Relaxed structures: In7P3Sb4

A uniaxial stress strained In7P3Sb4 along [100]. Positive strain is tensile. Indices refer to the conventional cell of the ordered crystal (Imm2). On the cubic axes of the simpler crystal in which P and Sb aren't told apart, [100] is of the type <110>. The atoms and the rest of the lattice relaxed, so that the only stress is the imposed one.

In7P3Sb4 (Imm2), -0.5% uniaxial strain along [100], relaxed in PBE (VASP):
{"group": "Imm2", "cell": {"a": 4.468, "b": 4.493, "c": 44.429}, "sites": [["In", "2b", 0, 0.5, 0.0021], ["In", "2b", 0, 0.5, 0.1424], ["In", "2b", 0, 0.5, 0.2835], ["In", "2b", 0, 0.5, 0.4392], ["In", "2b", 0, 0.5, 0.5649], ["In", "2b", 0, 0.5, 0.7058], ["In", "2b", 0, 0.5, 0.8615], ["P", "2a", 0, 0, 0.5335], ["P", "2a", 0, 0, 0.6743], ["P", "2a", 0, 0, 0.9709], ["Sb", "2a", 0, 0, 0.1038], ["Sb", "2a", 0, 0, 0.2449], ["Sb", "2a", 0, 0, 0.4004], ["Sb", "2a", 0, 0, 0.8227]]}

In7P3Sb4 (Imm2), +0.5% uniaxial strain along [100], relaxed in PBE (VASP):
{"group": "Imm2", "cell": {"a": 4.489, "b": 4.513, "c": 44.204}, "sites": [["In", "2b", 0, 0.5, 0.1383], ["In", "2b", 0, 0.5, 0.2941], ["In", "2b", 0, 0.5, 0.435], ["In", "2b", 0, 0.5, 0.5606], ["In", "2b", 0, 0.5, 0.7163], ["In", "2b", 0, 0.5, 0.8575], ["In", "2b", 0, 0.5, 0.9978], ["P", "2a", 0, 0, 0.5292], ["P", "2a", 0, 0, 0.8259], ["P", "2a", 0, 0, 0.9667], ["Sb", "2a", 0, 0, 0.0997], ["Sb", "2a", 0, 0, 0.2553], ["Sb", "2a", 0, 0, 0.3963], ["Sb", "2a", 0, 0, 0.6775]]}

In7P3Sb4 (Imm2), +1% uniaxial strain along [100], relaxed in PBE (VASP):
{"group": "Imm2", "cell": {"a": 4.489, "b": 4.536, "c": 44.089}, "sites": [["In", "2b", 0, 0.5, 0.1382], ["In", "2b", 0, 0.5, 0.2941], ["In", "2b", 0, 0.5, 0.4349], ["In", "2b", 0, 0.5, 0.5605], ["In", "2b", 0, 0.5, 0.7163], ["In", "2b", 0, 0.5, 0.8574], ["In", "2b", 0, 0.5, 0.9977], ["P", "2a", 0, 0, 0.5292], ["P", "2a", 0, 0, 0.8259], ["P", "2a", 0, 0, 0.9667], ["Sb", "2a", 0, 0, 0.0997], ["Sb", "2a", 0, 0, 0.2554], ["Sb", "2a", 0, 0, 0.3964], ["Sb", "2a", 0, 0, 0.6775]]}

In7P3Sb4 (Imm2), +1% uniaxial strain along [100], other dimensions held, relaxed in PBE (VASP):
{"group": "Imm2", "cell": {"a": 4.491, "b": 4.536, "c": 44.316}, "sites": [["In", "2b", 0, 0.5, 0.1383], ["In", "2b", 0, 0.5, 0.294], ["In", "2b", 0, 0.5, 0.4349], ["In", "2b", 0, 0.5, 0.5605], ["In", "2b", 0, 0.5, 0.7163], ["In", "2b", 0, 0.5, 0.8574], ["In", "2b", 0, 0.5, 0.9977], ["P", "2a", 0, 0, 0.5292], ["P", "2a", 0, 0, 0.8259], ["P", "2a", 0, 0, 0.9667], ["Sb", "2a", 0, 0, 0.0997], ["Sb", "2a", 0, 0, 0.2553], ["Sb", "2a", 0, 0, 0.3964], ["Sb", "2a", 0, 0, 0.6775]]}
